Relaxed structures: Ag8Sn2Sb

In Ag8Sn2Sb, every Sn atom was replaced by In or Bi. Each began in the structure of Ag8Sn2Sb, and the atoms and the lattice relaxed within its symmetry.

Ag8Sn2Sb (C2/m), unstable to distortion according to a learned potential, relaxed in PBEsol (VASP):
{"group": "C2/m", "cell": {"a": 6.972, "b": 12.981, "c": 5.224, "beta": 113.53}, "sites": [["Ag", "4g", 0, 0.2247, 0], ["Ag", "4i", 0.071, 0.5, 0.7824], ["Ag", "8j", 0.2094, 0.1123, 0.7062], ["Sb", "2a", 0, 0, 0], ["Sn", "4h", 0, 0.3021, 0.5]]}

Ag8In2Sb (C2/m), unstable to distortion according to a learned potential, relaxed in PBEsol (VASP):
{"group": "C2/m", "cell": {"a": 7.677, "b": 13.513, "c": 5.037, "beta": 126.26}, "sites": [["Ag", "4g", 0, 0.21, 0], ["Ag", "4i", 0.0724, 0.5, 0.8102], ["Ag", "8j", 0.2201, 0.1217, 0.6521], ["In", "4h", 0, 0.3093, 0.5], ["Sb", "2a", 0, 0, 0]]}

Ag8Bi2Sb (C2/m), unstable to distortion according to a learned potential, relaxed in PBEsol (VASP):
{"group": "C2/m", "cell": {"a": 7.032, "b": 13.58, "c": 5.584, "beta": 121.4}, "sites": [["Ag", "4g", 0, 0.2179, 0], ["Ag", "4i", 0.0382, 0.5, 0.7663], ["Ag", "8j", 0.2105, 0.1136, 0.7525], ["Bi", "4h", 0, 0.3032, 0.5], ["Sb", "2a", 0, 0, 0]]}

Ag8Bi2Sb (C2/m), held on the lattice of Ag8Sn2Sb, relaxed in r2SCAN (VASP):
{"group": "C2/m", "cell": {"a": 6.99, "b": 13.102, "c": 5.314, "beta": 111.56}, "sites": [["Ag", "4g", 0, 0.2208, 0], ["Ag", "4i", 0.074, 0.5, 0.7834], ["Ag", "8j", 0.2112, 0.1087, 0.72], ["Bi", "4h", 0, 0.2985, 0.5], ["Sb", "2a", 0, 0, 0]]}

Ag8Bi2Sb (C2/m), held on the lattice of Ag8Sn2Sb, relaxed in PBEsol (VASP):
{"group": "C2/m", "cell": {"a": 6.972, "b": 12.981, "c": 5.225, "beta": 113.53}, "sites": [["Ag", "4g", 0, 0.2196, 0], ["Ag", "4i", 0.0702, 0.5, 0.7844], ["Ag", "8j", 0.2093, 0.109, 0.7174], ["Bi", "4h", 0, 0.3006, 0.5], ["Sb", "2a", 0, 0, 0]]}
